Relaxed structures: GaAlB2N4

In GaAlB2N4, every Ga atom was replaced by As or Y. Each began in the structure of GaAlB2N4, and the atoms and the lattice relaxed within its symmetry.

GaAlB2N4 (P3m1), unstable to distortion according to a learned potential, relaxed in PBE+D3(BJ) (VASP):
{"group": "P3m1", "cell": {"a": 2.757, "c": 23.289}, "sites": [["Al", "1a", 0, 0, 0.4973], ["Al", "1b", "1/3", "2/3", 0.8327], ["B", "1a", 0, 0, 0.7237], ["B", "1a", 0, 0, 0.9835], ["B", "1b", "1/3", "2/3", 0.1163], ["B", "1b", "1/3", "2/3", 0.6022], ["Ga", "1a", 0, 0, 0.2663], ["Ga", "1b", "1/3", "2/3", 0.3896], ["N", "1b", "1/3", "2/3", 0.31], ["N", "1b", "1/3", "2/3", 0.5356], ["N", "1b", "1/3", "2/3", 0.7286], ["N", "1b", "1/3", "2/3", 0.9848], ["N", "1c", "2/3", "1/3", 0.1175], ["N", "1c", "2/3", "1/3", 0.4359], ["N", "1c", "2/3", "1/3", 0.619], ["N", "1c", "2/3", "1/3", 0.857]]}

YAlB2N4 (P3m1), unstable to distortion according to a learned potential, relaxed in PBE+D3(BJ) (VASP):
{"group": "P3m1", "cell": {"a": 2.849, "c": 23.062}, "sites": [["Al", "1a", 0, 0, 0.4936], ["Al", "1b", "1/3", "2/3", 0.8515], ["B", "1a", 0, 0, 0.7344], ["B", "1a", 0, 0, 0.9928], ["B", "1b", "1/3", "2/3", 0.1269], ["B", "1b", "1/3", "2/3", 0.6007], ["N", "1b", "1/3", "2/3", 0.2839], ["N", "1b", "1/3", "2/3", 0.5348], ["N", "1b", "1/3", "2/3", 0.7363], ["N", "1b", "1/3", "2/3", 0.9943], ["N", "1c", "2/3", "1/3", 0.1259], ["N", "1c", "2/3", "1/3", 0.4392], ["N", "1c", "2/3", "1/3", 0.617], ["N", "1c", "2/3", "1/3", 0.8651], ["Y", "1a", 0, 0, 0.2271], ["Y", "1b", "1/3", "2/3", 0.3764]]}
